Relaxed structures: ScAuGe

Films of ScAuGe with (100) faces were cut to different thicknesses. Each has the bulk's composition, and bare surfaces. Indices refer to the conventional cell of the ordered crystal (P4/nmm). The in-plane lattice was held at the bulk's, and all atoms relaxed.

ScAuGe (P4/nmm), relaxed in PBE (VASP):
{"group": "P4/nmm", "origin": 2, "cell": {"a": 4.739, "c": 5.91}, "sites": [["Au", "2c", 0.25, 0.25, 0.7409], ["Ge", "2a", 0.25, 0.75, 0], ["Sc", "2b", 0.25, 0.75, 0.5]]}

The (100) surface of ScAuGe (P4/nmm), 4.8 Å film, relaxed in PBE (VASP):
6
Lattice="4.7388 0 0 0 5.9099 0 0 0 15.3769" pbc="T T F"
Au 0 2.192 6.01
Sc 2.369 0.697 6.757
Ge 2.369 3.773 7.176
Ge 0 5.092 8.201
Sc 0 2.258 8.62
Au 2.369 0.763 9.367

The (100) surface of ScAuGe (P4/nmm), 7.1 Å film, relaxed in PBE (VASP):
9
Lattice="4.7388 0 0 0 5.9099 0 0 0 17.7538" pbc="T T F"
Sc 2.369 1.349 6.381
Au 0 2.855 6.446
Ge 2.369 4.251 6.739
Au 2.369 0.22 8.877
Sc 0 1.785 8.877
Ge 0 4.667 8.877
Ge 2.369 4.251 11.015
Au 0 2.855 11.308
Sc 2.369 1.349 11.373

The (100) surface of ScAuGe (P4/nmm), 9.5 Å film, relaxed in PBE (VASP):
12
Lattice="4.7388 0 0 0 5.9099 0 0 0 20.1306" pbc="T T F"
Au 0 2.348 6.334
Sc 2.369 0.807 6.418
Ge 2.369 3.815 6.84
Ge 0 4.375 8.673
Sc 0 1.493 8.817
Au 2.369 5.869 9.003
Au 0 2.996 11.128
Sc 2.369 1.462 11.314
Ge 2.369 4.49 11.458
Ge 0 5.05 13.29
Sc 0 2.148 13.713
Au 2.369 0.607 13.797

The (100) surface of ScAuGe (P4/nmm), 11.9 Å film, relaxed in PBE (VASP):
15
Lattice="4.7388 0 0 0 5.9099 0 0 0 22.5075" pbc="T T F"
Sc 2.369 1.274 6.379
Au 0 2.771 6.432
Ge 2.369 4.17 6.821
Sc 0 1.663 8.837
Au 2.369 0.169 8.873
Ge 0 4.571 8.919
Sc 2.369 1.571 11.254
Au 0 3.009 11.254
Ge 2.369 4.543 11.254
Au 2.369 0.169 13.635
Ge 0 4.571 13.589
Sc 0 1.663 13.671
Ge 2.369 4.17 15.687
Sc 2.369 1.274 16.129
Au 0 2.771 16.075
